Relaxed structures: SrZn2F6

Films of SrZn2F6 with (11-20) faces were cut to different thicknesses. Each has the bulk's composition, and bare surfaces. Indices refer to the conventional cell of the ordered crystal (P-31m). The in-plane lattice was held at the bulk's, and all atoms relaxed.

SrZn2F6 (P-31m), relaxed in HSE06:
{"group": "P-31m", "cell": {"a": 5.349, "c": 5.219}, "sites": [["F", "6k", 0, 0.3635, 0.2864], ["Sr", "1a", 0, 0, 0], ["Zn", "2d", "1/3", "2/3", 0.5]]}

SrZn2F6 (P-31m), relaxed in r2SCAN+D3(BJ)-ATM:
{"group": "P-31m", "cell": {"a": 5.299, "c": 5.194}, "sites": [["F", "6k", 0, 0.3654, 0.2843], ["Sr", "1a", 0, 0, 0], ["Zn", "2d", "1/3", "2/3", 0.5]]}

The (11-20) surface of SrZn2F6 (P-31m), 5.3 Å film, relaxed in HSE06:
18
Lattice="5.2178 0 0 0 9.2661 0 0 0 17.5867" pbc="T T F"
F 1.309 2.973 6.669
F 1.309 6.293 6.669
F 0.959 0 7.361
Zn 2.199 1.568 7.519
Zn 2.199 7.698 7.519
F 3.415 0 7.8
Sr 0.171 4.633 7.923
F 3.72 2.787 8.168
F 3.72 6.479 8.168
F 1.497 1.846 9.419
F 1.497 7.42 9.419
Sr 5.047 0 9.663
F 1.803 4.633 9.786
Zn 3.019 3.065 10.067
Zn 3.019 6.201 10.067
F 4.259 4.633 10.226
F 3.909 1.66 10.918
F 3.909 7.606 10.918

The (11-20) surface of SrZn2F6 (P-31m), 5.3 Å film, relaxed in PBEsol:
18
Lattice="5.1925 0 0 0 9.1995 0 0 0 17.5867" pbc="T T F"
F 1.313 2.968 6.677
F 1.313 6.231 6.677
F 0.929 0 7.365
Zn 2.178 1.56 7.532
Zn 2.178 7.639 7.532
F 3.393 0 7.788
Sr 0.183 4.6 7.951
F 3.727 2.752 8.164
F 3.727 6.447 8.164
F 1.466 1.848 9.423
F 1.466 7.352 9.423
Sr 5.01 0 9.635
F 1.799 4.6 9.798
Zn 3.015 3.04 10.055
Zn 3.015 6.16 10.055
F 4.263 4.6 10.222
F 3.88 1.631 10.91
F 3.88 7.568 10.91

The (11-20) surface of SrZn2F6 (P-31m), 5.3 Å film, relaxed in r2SCAN:
18
Lattice="5.2139 0 0 0 9.1908 0 0 0 17.5867" pbc="T T F"
F 1.338 2.964 6.67
F 1.338 6.227 6.67
F 0.947 0 7.364
Zn 2.198 1.557 7.526
Zn 2.198 7.634 7.526
F 3.405 0 7.796
Sr 0.177 4.595 7.946
F 3.744 2.732 8.181
F 3.744 6.459 8.181
F 1.47 1.863 9.406
F 1.47 7.327 9.406
Sr 5.037 0 9.641
F 1.809 4.595 9.791
Zn 3.016 3.039 10.061
Zn 3.016 6.152 10.061
F 4.267 4.595 10.223
F 3.876 1.631 10.917
F 3.876 7.56 10.917

The (11-20) surface of SrZn2F6 (P-31m), 5.3 Å film, relaxed in r2SCAN+D3(BJ)-ATM:
18
Lattice="5.1943 0 0 0 9.1773 0 0 0 17.5867" pbc="T T F"
F 1.339 2.964 6.663
F 1.339 6.213 6.663
F 0.937 0 7.361
Zn 2.188 1.555 7.524
Zn 2.188 7.622 7.524
F 3.393 0 7.797
Sr 0.178 4.589 7.943
F 3.736 2.723 8.185
F 3.736 6.454 8.185
F 1.458 1.865 9.402
F 1.458 7.312 9.402
Sr 5.017 0 9.643
F 1.801 4.589 9.789
Zn 3.006 3.034 10.063
Zn 3.006 6.143 10.063
F 4.257 4.589 10.225
F 3.855 1.625 10.924
F 3.855 7.552 10.924

The (11-20) surface of SrZn2F6 (P-31m), 8.0 Å film, relaxed in HSE06:
27
Lattice="5.2178 0 0 0 9.2661 0 0 0 20.2423" pbc="T T F"
F 1.722 0 6.53
F 1.462 2.971 6.622
F 1.462 6.295 6.622
Zn 2.434 1.544 7.448
Zn 2.434 7.722 7.448
Sr 0.089 4.633 7.559
F 3.64 0 8.188
F 3.67 2.915 8.33
F 3.67 6.351 8.33
F 1.438 1.704 9.214
F 1.438 7.562 9.214
F 1.445 4.633 9.535
Sr 0 0 10.121
Zn 2.609 3.065 10.121
Zn 2.609 6.201 10.121
F 3.773 4.633 10.707
F 3.78 1.704 11.028
F 3.78 7.562 11.028
F 1.548 2.915 11.912
F 1.548 6.351 11.912
F 1.578 0 12.054
Sr 5.128 4.633 12.683
Zn 2.783 1.544 12.795
Zn 2.783 7.722 12.795
F 3.756 2.971 13.62
F 3.756 6.295 13.62
F 3.495 0 13.712

The (11-20) surface of SrZn2F6 (P-31m), 8.0 Å film, relaxed in PBEsol:
27
Lattice="5.1925 0 0 0 9.1995 0 0 0 20.2423" pbc="T T F"
F 1.722 0 6.523
F 1.46 2.96 6.646
F 1.46 6.239 6.646
Zn 2.422 1.53 7.466
Zn 2.422 7.669 7.466
Sr 0.093 4.6 7.593
F 3.617 0 8.214
F 3.662 2.888 8.343
F 3.662 6.312 8.343
F 1.412 1.698 9.221
F 1.412 7.501 9.221
F 1.419 4.6 9.563
Sr 0 0 10.121
Zn 2.596 3.04 10.121
Zn 2.596 6.159 10.121
F 3.773 4.6 10.68
F 3.781 1.698 11.022
F 3.781 7.501 11.022
F 1.53 2.888 11.9
F 1.53 6.312 11.9
F 1.576 0 12.029
Sr 5.1 4.6 12.649
Zn 2.77 1.53 12.776
Zn 2.77 7.669 12.776
F 3.732 2.96 13.597
F 3.732 6.239 13.597
F 3.471 0 13.719

The (11-20) surface of SrZn2F6 (P-31m), 8.0 Å film, relaxed in r2SCAN:
27
Lattice="5.2139 0 0 0 9.1908 0 0 0 20.2423" pbc="T T F"
F 1.649 0 6.596
F 1.498 2.966 6.644
F 1.498 6.224 6.644
Zn 2.431 1.53 7.474
Zn 2.431 7.661 7.474
Sr 0.08 4.595 7.586
F 3.625 0 8.195
F 3.682 2.872 8.356
F 3.682 6.319 8.356
F 1.423 1.706 9.221
F 1.423 7.484 9.221
F 1.431 4.595 9.562
Sr 0 0 10.121
Zn 2.607 3.043 10.121
Zn 2.607 6.148 10.121
F 3.783 4.595 10.68
F 3.791 1.706 11.021
F 3.791 7.484 11.021
F 1.532 2.872 11.886
F 1.532 6.319 11.886
F 1.589 0 12.047
Sr 5.134 4.595 12.656
Zn 2.783 1.53 12.769
Zn 2.783 7.661 12.769
F 3.565 0 13.646
F 3.715 2.966 13.599
F 3.715 6.224 13.599

The (11-20) surface of SrZn2F6 (P-31m), 8.0 Å film, relaxed in r2SCAN+D3(BJ)-ATM:
27
Lattice="5.1943 0 0 0 9.1773 0 0 0 20.2423" pbc="T T F"
F 1.623 0 6.611
F 1.504 2.967 6.64
F 1.504 6.21 6.64
Zn 2.423 1.527 7.476
Zn 2.423 7.65 7.476
Sr 0.079 4.589 7.584
F 3.616 0 8.192
F 3.676 2.864 8.361
F 3.676 6.313 8.361
F 1.414 1.707 9.22
F 1.414 7.47 9.22
F 1.422 4.589 9.561
Sr 0 0 10.121
Zn 2.597 3.039 10.121
Zn 2.597 6.138 10.121
F 3.773 4.589 10.681
F 3.78 1.707 11.023
F 3.78 7.47 11.023
F 1.518 2.864 11.881
F 1.518 6.313 11.881
F 1.579 0 12.051
Sr 5.116 4.589 12.658
Zn 2.771 1.527 12.766
Zn 2.771 7.65 12.766
F 3.571 0 13.632
F 3.69 2.967 13.603
F 3.69 6.21 13.603

The (11-20) surface of SrZn2F6 (P-31m), 10.6 Å film, relaxed in HSE06:
36
Lattice="5.2178 0 0 0 9.2661 0 0 0 22.898" pbc="T T F"
F 1.687 0 6.54
F 1.498 2.981 6.612
F 1.498 6.285 6.612
Zn 2.425 1.538 7.451
Sr 0.104 4.633 7.535
Zn 2.425 7.728 7.451
F 3.646 0 8.153
F 3.717 2.884 8.334
F 3.717 6.382 8.334
F 1.456 1.678 9.223
F 1.456 7.588 9.223
F 1.543 4.633 9.431
Sr 5.15 0 10.106
Zn 2.666 3.077 10.098
Zn 2.666 6.19 10.098
F 3.815 4.633 10.764
F 3.7 1.67 11.092
F 3.7 7.596 11.092
F 1.517 2.963 11.806
F 1.517 6.304 11.806
F 1.403 0 12.134
Zn 2.552 1.556 12.8
Sr 0.068 4.633 12.792
Zn 2.552 7.71 12.8
F 3.675 0 13.467
F 3.762 2.955 13.675
F 3.762 6.311 13.675
F 1.501 1.749 14.564
F 1.501 7.517 14.564
F 1.571 4.633 14.745
Sr 5.114 0 15.363
Zn 2.793 3.095 15.447
Zn 2.793 6.171 15.447
F 3.72 1.652 16.287
F 3.72 7.614 16.287
F 3.531 4.633 16.358

The (11-20) surface of SrZn2F6 (P-31m), 10.6 Å film, relaxed in PBEsol:
36
Lattice="5.1925 0 0 0 9.1995 0 0 0 22.898" pbc="T T F"
F 1.68 0 6.552
F 1.508 2.972 6.646
F 1.508 6.228 6.646
Zn 2.417 1.524 7.482
Zn 2.417 7.676 7.482
Sr 0.111 4.6 7.572
F 3.635 0 8.177
F 3.722 2.853 8.357
F 3.722 6.347 8.357
F 1.442 1.666 9.245
F 1.442 7.533 9.245
F 1.536 4.6 9.447
Sr 5.125 0 10.115
Zn 2.664 3.053 10.105
Zn 2.664 6.147 10.105
F 3.822 4.6 10.758
F 3.693 1.655 11.101
F 3.693 7.544 11.101
F 1.5 2.945 11.797
F 1.5 6.255 11.797
F 1.37 0 12.14
Zn 2.529 1.547 12.793
Sr 0.067 4.6 12.783
Zn 2.529 7.653 12.793
F 3.656 0 13.451
F 3.751 2.934 13.653
F 3.751 6.266 13.653
F 1.47 1.747 14.541
F 1.47 7.452 14.541
F 1.558 4.6 14.721
Sr 5.082 0 15.326
Zn 2.775 3.076 15.416
Zn 2.775 6.123 15.416
F 3.685 1.628 16.252
F 3.513 4.6 16.346
F 3.685 7.571 16.252

The (11-20) surface of SrZn2F6 (P-31m), 10.6 Å film, relaxed in r2SCAN:
36
Lattice="5.2139 0 0 0 9.1908 0 0 0 22.898" pbc="T T F"
F 1.593 0 6.641
F 1.555 2.982 6.646
F 1.555 6.209 6.646
Zn 2.43 1.525 7.488
Zn 2.43 7.666 7.488
Sr 0.102 4.595 7.571
F 3.647 0 8.135
F 3.755 2.828 8.378
F 3.755 6.363 8.378
F 1.462 1.678 9.248
F 1.462 7.513 9.248
F 1.57 4.595 9.437
Sr 5.145 0 10.091
Zn 2.683 3.054 10.113
Zn 2.683 6.137 10.113
F 3.847 4.595 10.76
F 3.698 1.647 11.105
F 3.698 7.544 11.105
F 1.515 2.949 11.793
F 1.515 6.242 11.793
F 1.367 0 12.138
Zn 2.53 1.541 12.785
Sr 0.069 4.595 12.807
Zn 2.53 7.65 12.785
F 3.644 0 13.461
F 3.752 2.917 13.65
F 3.752 6.273 13.65
F 1.459 1.768 14.52
F 1.459 7.423 14.52
F 1.567 4.595 14.763
Sr 5.112 0 15.327
Zn 2.784 3.071 15.41
Zn 2.784 6.12 15.41
F 3.659 1.614 16.252
F 3.621 4.595 16.257
F 3.659 7.577 16.252
